Relaxed structures: IrPS

In IrPS, a fraction x of the Ir atoms was replaced by Rh. Every composition used one cell of 12 atoms with 4 of these sites, and the atoms and the lattice relaxed.

IrPS (P213), relaxed in HSE06 (our DFT code):
{"group": "P2_13", "cell": {"a": 5.638}, "sites": [["Ir", "4a", 0.0048, 0.4952, 0.5048], ["P", "4a", 0.1116, 0.6116, 0.8884], ["S", "4a", 0.1097, 0.8903, 0.3903]]}

IrPS (P213), relaxed in r2SCAN-L (VASP):
{"group": "P2_13", "cell": {"a": 5.696}, "sites": [["Ir", "4a", 0.0069, 0.4931, 0.5069], ["P", "4a", 0.111, 0.611, 0.889], ["S", "4a", 0.1098, 0.8902, 0.3902]]}

Ir3RhP4S4 (R3), relaxed in PBEsol (our DFT code):
{"group": "R3", "cell": {"a": 7.96, "c": 9.747}, "sites": [["Ir", "9b", 0.0029, 0.4965, 0.0016], ["P", "3a", 0, 0, 0.3872], ["P", "9b", 0.017, 0.2582, 0.8709], ["Rh", "3a", 0, 0, 0.9959], ["S", "3a", 0, 0, 0.6108], ["S", "9b", 0.0923, 0.6854, 0.7962]]}

Ir3RhP4S4 (R3), relaxed in r2SCAN (our DFT code):
{"group": "R3", "cell": {"a": 8.014, "c": 9.817}, "sites": [["Ir", "9b", 0.004, 0.4954, 0.0022], ["P", "3a", 0, 0, 0.3884], ["P", "9b", 0.0187, 0.2595, 0.8702], ["Rh", "3a", 0, 0, 0.994], ["S", "3a", 0, 0, 0.6101], ["S", "9b", 0.0924, 0.6865, 0.7968]]}

IrRhP2S2 (P21), relaxed in PBEsol (our DFT code):
{"group": "P2_1", "cell": {"a": 5.624, "b": 5.624, "c": 5.624, "beta": 90.02}, "sites": [["Ir", "2a", 0.4947, 0.005, 0.2545], ["P", "2a", 0.1114, 0.112, 0.138], ["P", "2a", 0.3874, 0.8879, 0.6379], ["Rh", "2a", 0.004, 0.9957, 0.7546], ["S", "2a", 0.1115, 0.3887, 0.6395], ["S", "2a", 0.3894, 0.6107, 0.1386]]}

IrRhP2S2 (P21), relaxed in r2SCAN (our DFT code):
{"group": "P2_1", "cell": {"a": 5.666, "b": 5.667, "c": 5.667, "beta": 90.01}, "sites": [["Ir", "2a", 0.2438, 0.0067, 0.493], ["P", "2a", 0.139, 0.3889, 0.6107], ["P", "2a", 0.3603, 0.1102, 0.1104], ["Rh", "2a", 0.2565, 0.4939, 0.9941], ["S", "2a", 0.1409, 0.8901, 0.8889], ["S", "2a", 0.3608, 0.6102, 0.3909]]}

IrRhP2S2 (P21), relaxed in r2SCAN-L (VASP):
{"group": "P2_1", "cell": {"a": 5.693, "b": 5.693, "c": 5.693, "beta": 90.01}, "sites": [["Ir", "2a", 0.2432, 0.9927, 0.5074], ["P", "2a", 0.1394, 0.6105, 0.3898], ["P", "2a", 0.3598, 0.8902, 0.89], ["Rh", "2a", 0.2568, 0.5064, 0.0063], ["S", "2a", 0.141, 0.1098, 0.1103], ["S", "2a", 0.3603, 0.3903, 0.6092]]}

IrRh3P4S4 (R3), relaxed in PBEsol (our DFT code):
{"group": "R3", "cell": {"a": 7.947, "c": 9.736}, "sites": [["Ir", "3a", 0, 0, 0.5051], ["P", "3a", 0, 0, 0.1113], ["P", "9b", 0.0918, 0.4076, 0.2962], ["Rh", "9b", 0.1641, 0.3367, 0.8319], ["S", "3a", 0, 0, 0.8887], ["S", "9b", 0.0186, 0.7598, 0.3702]]}

IrRh3P4S4 (R3), relaxed in r2SCAN (our DFT code):
{"group": "R3", "cell": {"a": 8.013, "c": 9.813}, "sites": [["Ir", "3a", 0, 0, 0.9931], ["P", "3a", 0, 0, 0.3903], ["P", "9b", 0.0197, 0.2597, 0.8702], ["Rh", "9b", 0.0047, 0.4961, 0.0021], ["S", "3a", 0, 0, 0.6101], ["S", "9b", 0.0943, 0.6867, 0.7966]]}

RhPS (P213), relaxed in HSE06 (our DFT code):
{"group": "P2_13", "cell": {"a": 5.628}, "sites": [["P", "4a", 0.11, 0.61, 0.89], ["Rh", "4a", 0.0052, 0.4948, 0.5052], ["S", "4a", 0.11, 0.89, 0.39]]}

RhPS (P213), relaxed in r2SCAN-L (VASP):
{"group": "P2_13", "cell": {"a": 5.689}, "sites": [["P", "4a", 0.1093, 0.6093, 0.8907], ["Rh", "4a", 0.0067, 0.4933, 0.5067], ["S", "4a", 0.1096, 0.8904, 0.3904]]}
